Crystal record: GaPt3Ag12 (Im-3m)

This crystal was built from PtAg3 (Pm-3m) by replacing 25% of the Pt by Ga in an ordered pattern.

How was it computed?
VASP relaxed the cell in r2SCAN, with PBE PAW potentials (Ga_d, Ag, Pt), a 450 eV cutoff, Gaussian smearing of 0.1 eV. A copy was also relaxed with PBEsol (VASP) and the machine-learned potential PET-MAD-S 1.6.

Computing times, on virtual CPUs of a shared Intel Xeon server
Method | k-points | One run
r2SCAN (VASP) | 6×6×6 | 3.3 min on 6 CPUs
PBEsol (VASP) | 6×6×6 | 2.7 min on 2 CPUs
PET-MAD-S 1.6 | n/a | under 1 s on 1 CPU
One run is the wall time to compute the 16-atom cell from scratch, at fixed geometry with those k-points, plus any analysis of its bands, orbitals and charges, which differs between methods.

The density of states is a broadened average over interpolated bands, and can be 20% or more from the value at the Fermi level itself.

Where are the atoms?
{"space_group": "Im-3m (No. 229)", "abc_angstrom": [8.116, 8.116, 8.116], "angles": [90, 90, 90], "sites": [["Ag", "24h", 0, 0.2499, 0.2499], ["Ga", "2a", 0, 0, 0], ["Pt", "6b", 0, 0, 0.5]]}

What does the calculation predict?
Property | Method and value
Formation energy (eV/atom) | r2SCAN gives −0.021, PBEsol gives −0.012, PET-MAD-S 1.6 gives −0.018
Volume per atom (Å³) | r2SCAN gives 16.70, PBEsol gives 16.13, PET-MAD-S 1.6 gives 16.78
Bulk modulus (GPa) | PET-MAD-S 1.6 gives 103
Density of states within 0.4 eV of E_F (states/eV per atom) | r2SCAN gives 0.26, PBEsol gives 0.28

It has no band gap in r2SCAN.

What is known of its stability?
At 0 K, PET-MAD-S 1.6 finds no imaginary vibration at the zone centre. Its r2SCAN energy of mixing from PtAg3 and GaAg3 in the Pm-3m structure is −15 meV/atom.